Relaxed structures: ScAg2Sb

In ScAg2Sb, one Sc atom in 8 was replaced by Nb, Hf or Ta. All runs used one cell of 32 atoms, in which the atoms and the lattice relaxed.

ScAg2Sb (P4/mmm), relaxed in r2SCAN:
{"group": "P4/mmm", "cell": {"a": 4.106, "c": 4.807}, "sites": [["Ag", "2e", 0, 0.5, 0.5], ["Sb", "1c", 0.5, 0.5, 0], ["Sc", "1a", 0, 0, 0]]}

ScAg2Sb (P4/mmm), relaxed in r2SCAN+D3(BJ)-ATM+SOC:
{"group": "P4/mmm", "cell": {"a": 4.089, "c": 4.766}, "sites": [["Ag", "2e", 0, 0.5, 0.5], ["Sb", "1c", 0.5, 0.5, 0], ["Sc", "1a", 0, 0, 0]]}

ScAg2Sb (P4/mmm), relaxed in HSE06:
{"group": "P4/mmm", "cell": {"a": 4.109, "c": 4.846}, "sites": [["Ag", "2e", 0, 0.5, 0.5], ["Sb", "1c", 0.5, 0.5, 0], ["Sc", "1a", 0, 0, 0]]}

ScAg2Sb (P4/mmm), relaxed in HSEsol:
{"group": "P4/mmm", "cell": {"a": 4.069, "c": 4.744}, "sites": [["Ag", "2e", 0, 0.5, 0.5], ["Sb", "1c", 0.5, 0.5, 0], ["Sc", "1a", 0, 0, 0]]}

Nb substituting for Sc in ScAg2Sb (P4/mmm), 1 in 8, relaxed in r2SCAN:
{"group": "I4/mmm", "cell": {"a": 11.6, "c": 9.516}, "sites": [["Ag", "16k", 0.1254, 0.3746, 0.25], ["Ag", "16m", 0.1245, 0.1245, 0.2491], ["Nb", "2a", 0, 0, 0], ["Sb", "8i", 0, 0.2465, 0], ["Sb", "8j", 0, 0.2498, 0.5], ["Sc", "2b", 0, 0, 0.5], ["Sc", "4c", 0, 0.5, 0], ["Sc", "8h", 0.2497, 0.2497, 0.5]]}

Nb substituting for Sc in ScAg2Sb (P4/mmm), 1 in 8, relaxed in PBEsol:
{"group": "I4/mmm", "cell": {"a": 11.532, "c": 9.246}, "sites": [["Ag", "16k", 0.1254, 0.3746, 0.25], ["Ag", "16m", 0.1245, 0.1245, 0.2496], ["Nb", "2a", 0, 0, 0], ["Sb", "8i", 0, 0.2467, 0], ["Sb", "8j", 0, 0.2499, 0.5], ["Sc", "2b", 0, 0, 0.5], ["Sc", "4c", 0, 0.5, 0], ["Sc", "8h", 0.2498, 0.2498, 0.5]]}

Nb substituting for Sc in ScAg2Sb (P4/mmm), 1 in 8, relaxed in r2SCAN+D3(BJ)-ATM+SOC:
{"group": "I4/mmm", "cell": {"a": 11.554, "c": 9.436}, "sites": [["Ag", "16k", 0.1254, 0.3746, 0.25], ["Ag", "16m", 0.1246, 0.1246, 0.2495], ["Nb", "2a", 0, 0, 0], ["Sb", "8i", 0, 0.2467, 0], ["Sb", "8j", 0, 0.2498, 0.5], ["Sc", "2b", 0, 0, 0.5], ["Sc", "4c", 0, 0.5, 0], ["Sc", "8h", 0.2497, 0.2497, 0.5]]}

Nb substituting for Sc in ScAg2Sb (P4/mmm), 1 in 8, relaxed in HSE06:
{"group": "I4/mmm", "cell": {"a": 11.607, "c": 9.575}, "sites": [["Ag", "16k", 0.1255, 0.3745, 0.25], ["Ag", "16m", 0.1245, 0.1245, 0.2488], ["Nb", "2a", 0, 0, 0], ["Sb", "8i", 0, 0.246, 0], ["Sb", "8j", 0, 0.2497, 0.5], ["Sc", "2b", 0, 0, 0.5], ["Sc", "4c", 0, 0.5, 0], ["Sc", "8h", 0.2497, 0.2497, 0.5]]}

Nb substituting for Sc in ScAg2Sb (P4/mmm), 1 in 8, relaxed in HSEsol:
{"group": "I4/mmm", "cell": {"a": 11.498, "c": 9.376}, "sites": [["Ag", "16k", 0.1255, 0.3745, 0.25], ["Ag", "16m", 0.1245, 0.1245, 0.2494], ["Nb", "2a", 0, 0, 0], ["Sb", "8i", 0, 0.2463, 0], ["Sb", "8j", 0, 0.2498, 0.5], ["Sc", "2b", 0, 0, 0.5], ["Sc", "4c", 0, 0.5, 0], ["Sc", "8h", 0.2498, 0.2498, 0.5]]}

Hf substituting for Sc in ScAg2Sb (P4/mmm), 1 in 8, relaxed in r2SCAN:
{"group": "I4/mmm", "cell": {"a": 11.61, "c": 9.591}, "sites": [["Ag", "16k", 0.1252, 0.3748, 0.25], ["Ag", "16m", 0.1247, 0.1247, 0.2498], ["Hf", "2a", 0, 0, 0], ["Sb", "8i", 0, 0.2494, 0], ["Sb", "8j", 0, 0.25, 0.5], ["Sc", "2b", 0, 0, 0.5], ["Sc", "4c", 0, 0.5, 0], ["Sc", "8h", 0.2499, 0.2499, 0.5]]}

Hf substituting for Sc in ScAg2Sb (P4/mmm), 1 in 8, relaxed in PBEsol:
{"group": "I4/mmm", "cell": {"a": 11.543, "c": 9.309}, "sites": [["Ag", "16k", 0.1253, 0.3747, 0.25], ["Ag", "16m", 0.1246, 0.1246, 0.2501], ["Hf", "2a", 0, 0, 0], ["Sb", "8i", 0, 0.2499, 0], ["Sb", "8j", 0, 0.25, 0.5], ["Sc", "2b", 0, 0, 0.5], ["Sc", "4c", 0, 0.5, 0], ["Sc", "8h", 0.2499, 0.2499, 0]]}

Hf substituting for Sc in ScAg2Sb (P4/mmm), 1 in 8, relaxed in r2SCAN+D3(BJ)-ATM+SOC:
{"group": "I4/mmm", "cell": {"a": 11.563, "c": 9.511}, "sites": [["Ag", "16k", 0.1252, 0.3748, 0.25], ["Ag", "16m", 0.1248, 0.1248, 0.25], ["Hf", "2a", 0, 0, 0], ["Sb", "8i", 0, 0.2495, 0], ["Sb", "8j", 0, 0.25, 0.5], ["Sc", "2b", 0, 0, 0.5], ["Sc", "4c", 0, 0.5, 0], ["Sc", "8h", 0.2499, 0.2499, 0.5]]}

Hf substituting for Sc in ScAg2Sb (P4/mmm), 1 in 8, relaxed in HSE06:
{"group": "I4/mmm", "cell": {"a": 11.623, "c": 9.66}, "sites": [["Ag", "16k", 0.1252, 0.3748, 0.25], ["Ag", "16m", 0.1248, 0.1248, 0.2501], ["Hf", "2a", 0, 0, 0], ["Sb", "8i", 0, 0.2494, 0], ["Sb", "8j", 0, 0.2499, 0.5], ["Sc", "2b", 0, 0, 0.5], ["Sc", "4c", 0, 0.5, 0], ["Sc", "8h", 0.2499, 0.2499, 0.5]]}

Hf substituting for Sc in ScAg2Sb (P4/mmm), 1 in 8, relaxed in HSEsol:
{"group": "I4/mmm", "cell": {"a": 11.511, "c": 9.458}, "sites": [["Ag", "16k", 0.1252, 0.3748, 0.25], ["Ag", "16m", 0.1249, 0.1249, 0.2503], ["Hf", "2a", 0, 0, 0], ["Sb", "8i", 0, 0.2496, 0], ["Sb", "8j", 0, 0.2499, 0.5], ["Sc", "2b", 0, 0, 0.5], ["Sc", "4c", 0, 0.5, 0], ["Sc", "8h", 0.25, 0.25, 0.5]]}

Ta substituting for Sc in ScAg2Sb (P4/mmm), 1 in 8, relaxed in r2SCAN:
{"group": "I4/mmm", "cell": {"a": 11.594, "c": 9.52}, "sites": [["Ag", "16k", 0.1256, 0.3744, 0.25], ["Ag", "16m", 0.1242, 0.1242, 0.2482], ["Sb", "8i", 0, 0.2459, 0], ["Sb", "8j", 0, 0.2498, 0.5], ["Sc", "2b", 0, 0, 0.5], ["Sc", "4c", 0, 0.5, 0], ["Sc", "8h", 0.2494, 0.2494, 0.5], ["Ta", "2a", 0, 0, 0]]}

Ta substituting for Sc in ScAg2Sb (P4/mmm), 1 in 8, relaxed in PBEsol:
{"group": "I4/mmm", "cell": {"a": 11.53, "c": 9.246}, "sites": [["Ag", "16k", 0.1255, 0.3745, 0.25], ["Ag", "16m", 0.1241, 0.1241, 0.2487], ["Sb", "8i", 0, 0.2466, 0], ["Sb", "8j", 0, 0.2499, 0.5], ["Sc", "2b", 0, 0, 0.5], ["Sc", "4c", 0, 0.5, 0], ["Sc", "8h", 0.2495, 0.2495, 0.5], ["Ta", "2a", 0, 0, 0]]}

Ta substituting for Sc in ScAg2Sb (P4/mmm), 1 in 8, relaxed in r2SCAN+D3(BJ)-ATM+SOC:
{"group": "I4/mmm", "cell": {"a": 11.548, "c": 9.442}, "sites": [["Ag", "16k", 0.1255, 0.3745, 0.25], ["Ag", "16m", 0.1243, 0.1243, 0.2487], ["Sb", "8i", 0, 0.2462, 0], ["Sb", "8j", 0, 0.2498, 0.5], ["Sc", "2b", 0, 0, 0.5], ["Sc", "4c", 0, 0.5, 0], ["Sc", "8h", 0.2495, 0.2495, 0.5], ["Ta", "2a", 0, 0, 0]]}

Ta substituting for Sc in ScAg2Sb (P4/mmm), 1 in 8, relaxed in HSE06:
{"group": "I4/mmm", "cell": {"a": 11.605, "c": 9.576}, "sites": [["Ag", "16k", 0.1256, 0.3744, 0.25], ["Ag", "16m", 0.1242, 0.1242, 0.2482], ["Sb", "8i", 0, 0.2455, 0], ["Sb", "8j", 0, 0.2497, 0.5], ["Sc", "2b", 0, 0, 0.5], ["Sc", "4c", 0, 0.5, 0], ["Sc", "8h", 0.2494, 0.2494, 0.5], ["Ta", "2a", 0, 0, 0]]}

Ta substituting for Sc in ScAg2Sb (P4/mmm), 1 in 8, relaxed in HSEsol:
{"group": "I4/mmm", "cell": {"a": 11.493, "c": 9.384}, "sites": [["Ag", "16k", 0.1256, 0.3744, 0.25], ["Ag", "16m", 0.1242, 0.1242, 0.2487], ["Sb", "8i", 0, 0.246, 0], ["Sb", "8j", 0, 0.2498, 0.5], ["Sc", "2b", 0, 0, 0.5], ["Sc", "4c", 0, 0.5, 0], ["Sc", "8h", 0.2495, 0.2495, 0.5], ["Ta", "2a", 0, 0, 0]]}
